Relaxed structures: In2Te2S

In In2Te2S, one In atom in 12 (next to 1 S and 3 Te) was replaced by Si, Cd or Sn. All runs used one cell of 30 atoms, in which the atoms and the lattice relaxed.

Si substituting for In (next to 1 S and 3 Te) in In2Te2S (Cm), 1 in 12, relaxed in PBE:
30
Lattice="3.2118 -6.62 -6.4516 -3.2118 6.62 -6.4516 12.2847 -0.2706 0" pbc="T T T"
S 3.102 -2.257 -10.703
Te 8.94 1.755 -10.745
In 10.713 -2.373 -8.683
In 4.559 -2.184 -8.555
Te 6.384 -0.117 -8.613
In 10.827 1.939 -8.611
In 4.704 2.073 -8.595
S 6.001 4.254 -8.564
Te 0.217 0.006 -8.547
Te 6.184 -4.63 -8.425
Te 3.444 -6.584 -6.452
Te 9.365 -6.402 -6.452
In 14.017 -4.682 -6.452
Si 7.875 -4.397 -6.452
S 9.107 -2.604 -6.452
S 3.052 -2.235 -6.452
Te 8.962 1.789 -6.452
Te 2.795 2.061 -6.452
In 7.53 4.282 -6.452
In 1.277 4.542 -6.452
Te 6.184 -4.63 -4.478
Te 0.217 0.006 -4.357
In 4.559 -2.184 -4.348
Te 6.384 -0.117 -4.291
In 10.827 1.939 -4.293
In 4.704 2.073 -4.308
S 6.001 4.254 -4.34
In 10.713 -2.373 -4.22
S 3.102 -2.257 -2.201
Te 8.94 1.755 -2.158

Cd substituting for In (next to 1 S and 3 Te) in In2Te2S (Cm), 1 in 12, relaxed in PBE:
30
Lattice="3.2327 -6.6528 -6.2823 -3.2327 6.6528 -6.2823 12.4697 -0.221 0" pbc="T T T"
S 9.365 -2.364 -10.455
S 3.121 -2.229 -10.481
Te 9.095 1.881 -10.474
Te 2.837 1.964 -10.497
In 4.667 -2.232 -8.386
Te 6.399 -0.067 -8.411
Te 0.201 0.041 -8.427
In 11.013 2.048 -8.378
In 4.721 2.162 -8.417
In 10.872 -2.28 -8.328
Te 9.693 -6.765 -6.282
Te 3.416 -6.631 -6.282
In 14.243 -4.609 -6.282
Cd 8.045 -4.511 -6.282
S 9.358 -2.295 -6.282
S 3.128 -2.235 -6.282
Te 2.858 1.94 -6.282
Te 9.097 1.853 -6.282
In 7.634 4.335 -6.282
In 1.453 4.449 -6.282
In 10.872 -2.28 -4.237
In 4.667 -2.232 -4.179
Te 6.399 -0.067 -4.154
In 11.013 2.048 -4.186
Te 0.201 0.041 -4.137
In 4.721 2.162 -4.147
S 9.365 -2.364 -2.11
S 3.121 -2.229 -2.084
Te 9.095 1.881 -2.091
Te 2.837 1.964 -2.067

Sn substituting for In (next to 1 S and 3 Te) in In2Te2S (Cm), 1 in 12, relaxed in PBE:
30
Lattice="3.2382 -6.5982 -6.402 -3.2382 6.5982 -6.402 12.4649 -0.232 0" pbc="T T T"
S 3.103 -2.179 -10.691
Te 2.698 1.834 -10.58
Te 9.119 1.818 -10.648
In 10.982 -2.252 -8.559
In 4.606 -2.218 -8.558
In 4.747 2.1 -8.572
Te 6.399 -0.129 -8.547
Te 0.298 0.109 -8.544
In 11.004 2.017 -8.521
Te 9.567 -6.534 -6.402
In 14.219 -4.637 -6.402
Sn 7.842 -4.295 -6.402
S 3.119 -2.26 -6.402
S 9.542 -2.278 -6.402
Te 9.106 1.761 -6.402
Te 2.89 2.016 -6.402
In 7.632 4.232 -6.402
In 1.403 4.481 -6.402
Te -3.063 6.576 -6.402
Te 6.399 -0.129 -4.257
Te 0.298 0.109 -4.26
In 11.004 2.017 -4.283
In 10.982 -2.252 -4.245
In 4.606 -2.218 -4.246
In 4.747 2.1 -4.232
S 6.161 4.227 -4.25
S 9.399 -2.372 -2.152
Te 2.698 1.834 -2.224
Te 9.119 1.818 -2.155
S 3.103 -2.179 -2.113
